Relaxed structures: TiTaSi4

In TiTaSi4, one Si atom in 24 (next to 4 Si, 3 Ta and 1 Ti) was replaced by Ni or Ge. All runs used one cell of 36 atoms, in which the atoms and the lattice relaxed.

TiTaSi4 (P-1), relaxed in PBE:
{"group": "P-1", "cell": {"a": 3.553, "b": 7.142, "c": 7.191, "alpha": 90.06, "beta": 90.02, "gamma": 104.4}, "sites": [["Si", "2i", 0.2478, 0.4953, 0.872], ["Si", "2i", 0.2517, 0.5035, 0.3774], ["Si", "2i", 0.4405, 0.8809, 0.128], ["Si", "2i", 0.442, 0.8841, 0.6224], ["Ta", "2i", 0.1067, 0.2139, 0.1251], ["Ti", "2i", 0.1055, 0.2106, 0.6247]]}

Ni substituting for Si (next to 4 Si, 3 Ta and 1 Ti) in TiTaSi4 (P-1), 1 in 24, relaxed in PBE:
36
Lattice="0.0078 -3.5478 -7.1828 -6.8595 5.3227 0.0069 6.8596 5.3229 -0.008" pbc="T T T"
Si 3.457 1.682 -6.364
Si -0.769 -1.769 -6.269
Si -3.392 0.003 -6.262
Ta -5.406 1.787 -6.282
Si -0.776 1.768 -6.272
Ta 1.455 3.546 -6.3
Si -3.399 3.638 -6.33
Si -0.946 5.324 -6.288
Ta 1.392 -0.01 -6.203
Ti -1.422 0.004 -4.486
Si -3.402 1.769 -4.464
Si 0.8 1.78 -4.468
Ti -1.421 3.547 -4.49
Si 3.46 3.521 -4.516
Si 0.756 5.334 -4.521
Ti -1.417 7.096 -4.492
Si -6.1 3.533 -4.413
Si -3.405 5.358 -4.427
Ti 1.375 3.561 -2.784
Ti 1.433 0 -2.688
Si -0.754 1.784 -2.7
Si -3.452 3.546 -2.709
Si 5.933 3.547 -2.701
Si -0.744 5.318 -2.703
Ti 1.433 7.086 -2.697
Si 3.406 1.873 -2.617
Si 3.412 5.228 -2.643
Si 0.953 1.836 -0.93
Ta -1.43 3.549 -0.898
Ni 3.384 3.548 -0.9
Si -3.448 5.327 -0.911
Si 0.957 5.26 -0.928
Ta 5.46 5.373 -0.905
Ta -1.4 7.047 -0.898
Si 3.412 7.094 -0.929
Si 0.748 8.873 -0.923

Ge substituting for Si (next to 4 Si, 3 Ta and 1 Ti) in TiTaSi4 (P-1), 1 in 24, relaxed in PBE:
36
Lattice="0.0045 -3.5589 -7.202 -6.9278 5.3404 0.0032 6.9281 5.3408 -0.0054" pbc="T T T"
Si -0.82 -1.77 -6.273
Si -3.43 0.001 -6.276
Ta 1.467 -0.001 -6.283
Ta -5.441 1.782 -6.303
Si -0.823 1.773 -6.276
Si 3.503 1.808 -6.259
Si -3.425 3.535 -6.266
Ta 1.487 3.561 -6.301
Si -0.814 5.343 -6.288
Ti -1.46 0.002 -4.491
Si -3.439 1.784 -4.485
Si 0.803 1.782 -4.482
Si -6.121 3.557 -4.475
Ti -1.459 3.56 -4.508
Si 3.49 3.569 -4.474
Si -3.437 5.33 -4.499
Si 0.806 5.345 -4.488
Ti -1.454 7.121 -4.5
Si 3.446 1.747 -2.75
Ti 1.463 0.001 -2.706
Si -0.804 1.789 -2.722
Si -3.487 3.561 -2.718
Ti 1.447 3.563 -2.721
Si 6.135 3.561 -2.717
Si -0.8 5.333 -2.726
Si 3.446 5.376 -2.741
Ti 1.461 7.12 -2.702
Si 0.812 1.783 -0.921
Ta -1.489 3.561 -0.9
Ge 3.432 3.561 -0.933
Si -3.494 5.342 -0.923
Si 0.812 5.338 -0.919
Ta 5.466 5.367 -0.902
Ta -1.461 7.096 -0.902
Si 3.433 7.121 -0.921
Si 0.836 8.901 -0.924
